Crystal record: Gd2Cu2GeSn (P-6m2)

This crystal was derived from La2Cu2GeSn (P-6m2) by replacing La by Gd.

How was it computed?
Structure relaxed by PBEsol in a DFT program. Relaxed separately: the machine-learned potential SevenNet-l3i5 and r2SCAN.

Computing times, on virtual CPUs of a shared AMD EPYC server
Method | k-points | One run
PBEsol | 9×9×4 | 91 s on 2 CPUs
r2SCAN | 9×9×4 | 98 s on 2 CPUs
HSE06 | 7×7×3 | 51 s on 6 CPUs
SevenNet-l3i5 | n/a | under 1 s on 1 CPU
One run is the wall time to compute the 6-atom cell from scratch, at fixed geometry with those k-points, plus any analysis of its bands, orbitals and charges, which differs between methods.

A machine-learned potential finds that this structure, once disturbed, distorts and gains at least 14 meV per atom. PBEsol: Without U the 4f levels lie too near the Fermi level. r2SCAN: Without U the 4f levels lie too near the Fermi level. The density of states is a broadened average over interpolated bands, and can be 20% or more from the value at the Fermi level itself. Bulk Gd2Cu2GeSn was computed with parallel spins. At its relaxed geometry under PBEsol, the lower of two antiparallel starts ends within 15 meV per magnetic atom, so the true order is left open.

Where are the atoms?
Hexagonal, P-6m2 (No. 187), with a = 4.333 Å, c = 7.481 Å
Cu 1c (1/3, 2/3, 0), 1f (2/3, 1/3, 1/2)
Ge 1e (2/3, 1/3, 0)
Sn 1d (1/3, 2/3, 1/2)
Gd 2g (0, 0, 0.240)

What does the calculation predict?
Property | PBEsol | SevenNet-l3i5 | r2SCAN
Formation energy (eV/atom) | −0.640 | −0.620 | −0.633
Spin moment per atom (μB) | 2.35 | n/a | 2.37
Volume per atom (Å³) | 20.28 | 21.19 | 21.03
Bulk modulus (GPa) | 85 | 75 | 84
Density of states at E_F (states/eV per atom) | 0.31 | n/a | 0.29
Shear modulus (GPa) | 51 | 33 | 50

It has no band gap in PBEsol.

What is known of its stability?
At 0 K, PBEsol finds it unstable, with imaginary vibration at the zone centre (down to 77i cm⁻¹).